Relaxed structures: AcN

In AcN, one N atom in 24 was replaced by C, O or Ge. All runs used one cell of 48 atoms, in which the atoms and the lattice relaxed.

C substituting for N in AcN (P63mc), 1 in 24, relaxed in r2SCAN:
{"group": "R3", "cell": {"a": 14.886, "c": 18.722}, "sites": [["Ac", "3a", 0, 0, 0.0049], ["Ac", "3a", 0, 0, 0.34], ["Ac", "3a", 0, 0, 0.6764], ["Ac", "9b", 0.0003, 0.3327, 0.8394], ["Ac", "9b", 0.0004, 0.8284, 0.8374], ["Ac", "9b", 0.0012, 0.8351, 0.1724], ["Ac", "9b", 0.0015, 0.5007, 0.0061], ["Ac", "9b", 0.1665, 0.1648, 0.5073], ["Ac", "9b", 0.1667, 0.8333, 0.0059], ["Ac", "9b", 0.1672, 0.3347, 0.6717], ["C", "3a", 0, 0, 0.8617], ["N", "3a", 0, 0, 0.2042], ["N", "3a", 0, 0, 0.5379], ["N", "9b", 0, 0.333, 0.0363], ["N", "9b", 0.0003, 0.8311, 0.7006], ["N", "9b", 0.0005, 0.8338, 0.0361], ["N", "9b", 0.0009, 0.499, 0.87], ["N", "9b", 0.0026, 0.5014, 0.2022], ["N", "9b", 0.1669, 0.166, 0.3702], ["N", "9b", 0.1681, 0.8314, 0.8695]]}

C substituting for N in AcN (P63mc), 1 in 24, relaxed in PBEsol:
{"group": "R3", "cell": {"a": 14.729, "c": 18.563}, "sites": [["Ac", "3a", 0, 0, 0.1734], ["Ac", "3a", 0, 0, 0.5097], ["Ac", "3a", 0, 0, 0.8378], ["Ac", "9b", 0.0003, 0.3326, 0.6727], ["Ac", "9b", 0.0004, 0.8282, 0.6708], ["Ac", "9b", 0.0013, 0.8353, 0.0055], ["Ac", "9b", 0.0015, 0.5007, 0.8395], ["Ac", "9b", 0.1665, 0.1647, 0.3405], ["Ac", "9b", 0.1667, 0.3334, 0.8391], ["Ac", "9b", 0.1671, 0.3347, 0.5051], ["C", "3a", 0, 0, 0.6947], ["N", "3a", 0, 0, 0.0377], ["N", "3a", 0, 0, 0.3714], ["N", "9b", 0.0001, 0.3331, 0.8697], ["N", "9b", 0.0003, 0.8313, 0.534], ["N", "9b", 0.0005, 0.8339, 0.8692], ["N", "9b", 0.0009, 0.4991, 0.7034], ["N", "9b", 0.0028, 0.5015, 0.0357], ["N", "9b", 0.1669, 0.166, 0.2036], ["N", "9b", 0.1683, 0.8314, 0.7029]]}

O substituting for N in AcN (P63mc), 1 in 24, relaxed in r2SCAN:
{"group": "R3", "cell": {"a": 14.801, "c": 18.968}, "sites": [["Ac", "3a", 0, 0, 0.1702], ["Ac", "3a", 0, 0, 0.503], ["Ac", "3a", 0, 0, 0.8414], ["Ac", "9b", 0.0002, 0.8325, 0.0053], ["Ac", "9b", 0.0003, 0.5003, 0.1718], ["Ac", "9b", 0.0005, 0.5002, 0.5049], ["Ac", "9b", 0.0006, 0.3337, 0.3378], ["Ac", "9b", 0.1666, 0.6667, 0.0036], ["Ac", "9b", 0.1667, 0.667, 0.3385], ["Ac", "9b", 0.1668, 0.3341, 0.1712], ["N", "3a", 0, 0, 0.0347], ["N", "3a", 0, 0, 0.3698], ["N", "9b", 0.0001, 0.8332, 0.2024], ["N", "9b", 0.0002, 0.8344, 0.5391], ["N", "9b", 0.0004, 0.3335, 0.5367], ["N", "9b", 0.0029, 0.5025, 0.3697], ["N", "9b", 0.1656, 0.1651, 0.8708], ["N", "9b", 0.1661, 0.8309, 0.3697], ["N", "9b", 0.1664, 0.3343, 0.0365], ["O", "3a", 0, 0, 0.7068]]}

O substituting for N in AcN (P63mc), 1 in 24, relaxed in PBEsol:
{"group": "R3", "cell": {"a": 14.642, "c": 18.826}, "sites": [["Ac", "3a", 0, 0, 0.17], ["Ac", "3a", 0, 0, 0.503], ["Ac", "3a", 0, 0, 0.8412], ["Ac", "9b", 0.0002, 0.8324, 0.0053], ["Ac", "9b", 0.0003, 0.5003, 0.1716], ["Ac", "9b", 0.0005, 0.5002, 0.5048], ["Ac", "9b", 0.0007, 0.3338, 0.3377], ["Ac", "9b", 0.1666, 0.1662, 0.6718], ["Ac", "9b", 0.1666, 0.6667, 0.0035], ["Ac", "9b", 0.1668, 0.334, 0.1711], ["N", "3a", 0, 0, 0.0345], ["N", "3a", 0, 0, 0.3699], ["N", "9b", 0.0001, 0.8333, 0.2025], ["N", "9b", 0.0002, 0.8343, 0.5392], ["N", "9b", 0.0005, 0.3335, 0.5368], ["N", "9b", 0.0029, 0.5025, 0.3698], ["N", "9b", 0.1656, 0.1652, 0.871], ["N", "9b", 0.1661, 0.8309, 0.3698], ["N", "9b", 0.1664, 0.3343, 0.0366], ["O", "3a", 0, 0, 0.7071]]}

Ge substituting for N in AcN (P63mc), 1 in 24, relaxed in r2SCAN:
{"group": "R3", "cell": {"a": 14.901, "c": 19.033}, "sites": [["Ac", "3a", 0, 0, 0.0158], ["Ac", "3a", 0, 0, 0.3403], ["Ac", "3a", 0, 0, 0.677], ["Ac", "9b", 0.0011, 0.5012, 0.6737], ["Ac", "9b", 0.0016, 0.3298, 0.8383], ["Ac", "9b", 0.0017, 0.8061, 0.8293], ["Ac", "9b", 0.0035, 0.4995, 0.0043], ["Ac", "9b", 0.0048, 0.8382, 0.1754], ["Ac", "9b", 0.1658, 0.1599, 0.5075], ["Ac", "9b", 0.169, 0.3386, 0.6677], ["Ge", "3a", 0, 0, 0.8565], ["N", "3a", 0, 0, 0.2063], ["N", "3a", 0, 0, 0.5403], ["N", "9b", 0.0002, 0.8335, 0.0424], ["N", "9b", 0.0002, 0.4938, 0.8709], ["N", "9b", 0.0011, 0.8268, 0.6961], ["N", "9b", 0.0024, 0.3349, 0.7041], ["N", "9b", 0.0087, 0.5063, 0.2008], ["N", "9b", 0.1666, 0.1654, 0.371], ["N", "9b", 0.1692, 0.8265, 0.8732]]}

Ge substituting for N in AcN (P63mc), 1 in 24, relaxed in PBEsol:
{"group": "R3", "cell": {"a": 14.747, "c": 18.847}, "sites": [["Ac", "3a", 0, 0, 0.0149], ["Ac", "3a", 0, 0, 0.3409], ["Ac", "3a", 0, 0, 0.6767], ["Ac", "9b", 0.0013, 0.5014, 0.6738], ["Ac", "9b", 0.0016, 0.3297, 0.8385], ["Ac", "9b", 0.0016, 0.805, 0.8292], ["Ac", "9b", 0.0034, 0.4994, 0.0044], ["Ac", "9b", 0.0051, 0.8387, 0.1754], ["Ac", "9b", 0.1661, 0.1599, 0.5074], ["Ac", "9b", 0.1688, 0.3386, 0.6678], ["Ge", "3a", 0, 0, 0.855], ["N", "3a", 0, 0, 0.2073], ["N", "3a", 0, 0, 0.54], ["N", "9b", 0, 0.8338, 0.0421], ["N", "9b", 0.0003, 0.4937, 0.8709], ["N", "9b", 0.0012, 0.8273, 0.696], ["N", "9b", 0.0021, 0.3349, 0.7041], ["N", "9b", 0.0092, 0.5063, 0.2011], ["N", "9b", 0.1669, 0.1657, 0.371], ["N", "9b", 0.1696, 0.8263, 0.8733]]}
